Computed properties of Ti7NiSi8 (Cm)

The starting structure is that of TiSi (Pnma), with 1/8 of the Ti replaced by Ni in one ordered arrangement.

PBE: plane-wave DFT (Quantum ESPRESSO), gave the structure
SevenNet-l3i5: machine-learned potential, relaxed for itself

Computing times, on virtual CPUs of a shared server
Method | k-points | One run
PBE (Quantum ESPRESSO) | 4×4×4 | 3.6 min on 8 CPUs
SevenNet-l3i5 | n/a | 1.8 s on 1 CPU
One run is the wall time to compute the 16-atom cell from scratch, at fixed geometry with those k-points, plus any analysis of its bands, orbitals and charges, which differs between methods.

The properties listed below are for a state with no moment on Ni.

Property | PBE | SevenNet-l3i5
Formation energy (eV/atom) | −0.638 | −0.681
Volume per atom (Å³) | 14.73 | 14.69
Bulk modulus (GPa) | n/a | 145

It has no band gap in PBE.

At 0 K, SevenNet-l3i5 finds no imaginary vibration at the zone centre.

The crystal is monoclinic, Cm (No. 8), with a = 9.924 Å, b = 7.227 Å, c = 6.574 Å, β = 90.1°. Its sites are Si 2a (0.452, 0, 0.545), 4b (0.302, 0.243, 0.448), 4b (0.201, 0.248, 0.965), 2a (0.549, 0, 0.047), 2a (0.944, 0, 0.545), 2a (0.050, 0, 0.048); Ti 2a (0.691, 0, 0.685), 4b (0.060, 0.248, 0.324), 4b (0.441, 0.251, 0.822), 2a (0.811, 0, 0.181), 2a (0.185, 0, 0.682); Ni 2a (0.311, 0, 0.147). Ti has 7 Si at 2.53 to 2.82 Å.